Computed properties of TaNb3AsP3 (Cm)

The starting structure is that of NbP (I4_1md), with 1/4 of the Nb replaced by Ta and 1/4 of the P replaced by As in one ordered arrangement.

How was it computed?
GPAW relaxed the cell in PBEsol, with GPAW's PBE PAW data sets, plane waves to 450 eV, Gaussian smearing of 0.1 eV. A copy was also relaxed with the machine-learned potential PET-OMat-S.

Computing times, on virtual CPUs of a shared server
Method | k-points | One run
PBEsol (GPAW) | 11×11×6 | 2.6 min on 8 CPUs
PET-OMat-S | n/a | under 1 s on 1 CPU
One run is the wall time to compute the 8-atom cell from scratch, at fixed geometry with those k-points, plus any analysis of its bands, orbitals and charges, which differs between methods.

The density of states is a broadened average over interpolated bands, and can be 20% or more from the value at the Fermi level itself. The orbitals' densities at the program's own Fermi level add up to more than the PBEsol density of states. Two such values in three are over 10% too low, and some by half. The formation energy's elemental references include orthorhombic P.

Where are the atoms?
{"space_group": "Cm (No. 8)", "abc_angstrom": [11.852, 3.352, 6.685], "angles": [90, 106.39, 90], "sites": [["P", "2a", 0.9159, 0, 0.9594], ["P", "2a", 0.9194, 0, 0.4583], ["P", "2a", 0.1677, 0, 0.3333], ["As", "2a", 0.1672, 0, 0.8343], ["Nb", "2a", 0.4949, 0, 0.7481], ["Nb", "2a", 0.5002, 0, 0.2495], ["Nb", "2a", 0.7519, 0, 0.1334], ["Ta", "2a", 0.7522, 0, 0.6183]]}

What does the calculation predict?
Property | PBEsol | PET-OMat-S
Formation energy (eV/atom) | −0.995 | −0.880
Volume per atom (Å³) | 15.92 | 16.53
Bulk modulus (GPa) | n/a | 184
Density of states at E_F (states/eV per atom) | 0.14 | n/a

It has no band gap in PBEsol, and the states at the Fermi level are mainly Nb d.

What is known of its stability?
At 0 K, PET-OMat-S finds no imaginary vibration in a supercell of 16 atoms.